Relaxed structures: LiIn

Films of LiIn with (110) faces were cut to different thicknesses. Each has the bulk's composition, and bare surfaces. The in-plane lattice was held at the bulk's, and all atoms relaxed.

The (110) surface of LiIn (Pm-3m), 4.7 Å film, relaxed in r2SCAN (VASP):
4
Lattice="3.3574 0 0 0 4.7481 0 0 0 15.3613" pbc="T T F"
Li 0 2.374 6.091
In 1.679 0 6.735
In 1.679 2.374 8.626
Li 0 0 9.27

The (110) surface of LiIn (Pm-3m), 4.7 Å film, relaxed in PBEsol (GPAW):
4
Lattice="3.3323 0 0 0 4.7126 0 0 0 15.3613" pbc="T T F"
Li 0 2.356 6.078
In 1.666 0 6.749
In 1.666 2.356 8.612
Li 0 0 9.283

The (110) surface of LiIn (Pm-3m), 9.4 Å film, relaxed in r2SCAN (VASP):
8
Lattice="3.3574 0 0 0 4.7481 0 0 0 20.0839" pbc="T T F"
Li 0 2.374 5.972
In 1.679 0 6.553
In 1.679 2.374 8.463
Li 0 0 9.107
Li 0 2.374 10.977
In 1.679 0 11.621
In 1.679 2.374 13.531
Li 0 0 14.112

The (110) surface of LiIn (Pm-3m), 9.4 Å film, relaxed in PBEsol (GPAW):
8
Lattice="3.3323 0 0 0 4.7126 0 0 0 20.0839" pbc="T T F"
Li 0 2.356 6
In 1.666 0 6.597
In 1.666 2.356 8.493
Li 0 0 9.121
Li 0 2.356 10.963
In 1.666 0 11.591
In 1.666 2.356 13.487
Li 0 0 14.084

The (110) surface of LiIn (Pm-3m), 14.2 Å film, relaxed in r2SCAN (VASP):
12
Lattice="3.3574 0 0 0 4.7481 0 0 0 24.8065" pbc="T T F"
Li 0 2.374 5.832
In 1.679 0 6.402
In 1.679 2.374 8.318
Li 0 0 8.951
Li 0 2.374 10.843
In 1.679 0 11.426
In 1.679 2.374 13.381
Li 0 0 13.964
Li 0 2.374 15.856
In 1.679 0 16.489
In 1.679 2.374 18.405
Li 0 0 18.975

The (110) surface of LiIn (Pm-3m), 14.2 Å film, relaxed in PBEsol (GPAW):
12
Lattice="3.3323 0 0 0 4.7126 0 0 0 24.8065" pbc="T T F"
Li 0 2.356 5.909
In 1.666 0 6.488
In 1.666 2.356 8.399
Li 0 0 9.007
Li 0 2.356 10.888
In 1.666 0 11.427
In 1.666 2.356 13.38
Li 0 0 13.919
Li 0 2.356 15.799
In 1.666 0 16.407
In 1.666 2.356 18.318
Li 0 0 18.898

The (110) surface of LiIn (Pm-3m), 18.9 Å film, relaxed in r2SCAN (VASP):
16
Lattice="3.3574 0 0 0 4.7481 0 0 0 29.5291" pbc="T T F"
Li 0 2.374 5.708
In 1.679 0 6.29
In 1.679 2.374 8.212
Li 0 0 8.843
Li 0 2.374 10.75
In 1.679 0 11.285
In 1.679 2.374 13.254
Li 0 0 13.794
Li 0 2.374 15.735
In 1.679 0 16.275
In 1.679 2.374 18.244
Li 0 0 18.779
Li 0 2.374 20.686
In 1.679 0 21.317
In 1.679 2.374 23.239
Li 0 0 23.821

The (110) surface of LiIn (Pm-3m), 18.9 Å film, relaxed in PBEsol (GPAW):
16
Lattice="3.3323 0 0 0 4.7126 0 0 0 29.5291" pbc="T T F"
Li 0 2.356 5.764
In 1.666 0 6.358
In 1.666 2.356 8.269
Li 0 0 8.88
Li 0 2.356 10.768
In 1.666 0 11.305
In 1.666 2.356 13.263
Li 0 0 13.812
Li 0 2.356 15.717
In 1.666 0 16.266
In 1.666 2.356 18.224
Li 0 0 18.761
Li 0 2.356 20.649
In 1.666 0 21.26
In 1.666 2.356 23.171
Li 0 0 23.765
